Crystal record: Mg3CdO4 (Imm2)

Mg3CdO4 was derived from Mg3ZnO4 (Imm2; itself made from MgO by substitution) by replacing Zn by Cd.

The geometry is from PBEsol (Quantum ESPRESSO, 45 Ry cutoff) under symmetry constraints. Single-point runs followed with the hybrid HSE06 (VASP). Values from the machine-learned potential MACE-MPA-0 and r2SCAN (VASP) follow a separate relaxation.

Computing times, on virtual CPUs of a shared Intel Xeon server
Method | k-points | One run
PBEsol (Quantum ESPRESSO) | 8×8×8 | 3.3 min on 4 CPUs
r2SCAN (VASP) | 8×8×8 | not given
rMS-RPBEl (VASP) | 8×8×8 | not given
RS-DDH (VASP) | 4×4×4 | not given
HSE06 (VASP) | 4×4×4 | not given
MACE-MPA-0 | n/a | under 1 s on 1 CPU
One run is the wall time to compute the 8-atom cell from scratch, at fixed geometry with those k-points, plus any analysis of its bands, orbitals and charges, which differs between methods. One run of RS-DDH (VASP) leaves out the run for its permittivity.

The crystal is orthorhombic, Imm2 (No. 44), with a = 3.574 Å, b = 8.734 Å, c = 6.266 Å. Its sites are O 2a (0, 0, 0.354), 4d (0, 0.239, 0.668), 2b (0, 1/2, 0.313); Mg 4d (0, 0.250, 0.335), 2a (0, 0, 0.668); Cd 2b (1/2, 0, 0.160). Mg has 5 O at 1.97 to 2.19 Å; Cd has 5 O at 2.16 to 2.28 Å.

Property | PBEsol | HSE06 | MACE-MPA-0 | r2SCAN
Band gap (eV) | 1.72 | 3.33 | n/a | 2.34
Formation energy (eV/atom) | −2.242 | n/a | −2.316 | −2.464
Volume per atom (Å³) | 12.23 | n/a | 12.50 | 12.17
Bulk modulus (GPa) | 125 | n/a | 107 | n/a
Harmonic-mean electron mass (m_e) | 0.290 | n/a | n/a | 0.323
Harmonic-mean hole mass (m_e) | 1.99 | n/a | n/a | 2.02
Shear modulus (GPa) | 45 | n/a | 40 | n/a
Debye temperature from elasticity (K) | 475 | n/a | 447 | n/a
Highest TO phonon at Γ (cm⁻¹) | 582 | n/a | 564 | n/a

In PBEsol the gap is indirect; the valence edge is mainly O p; the conduction edge is mainly Mg s, O s and Cd s. The hybrid RS-DDH in the program VASP disagrees on the band gap, giving 4.27 eV.

At 0 K, PBEsol finds no imaginary vibration at the zone centre.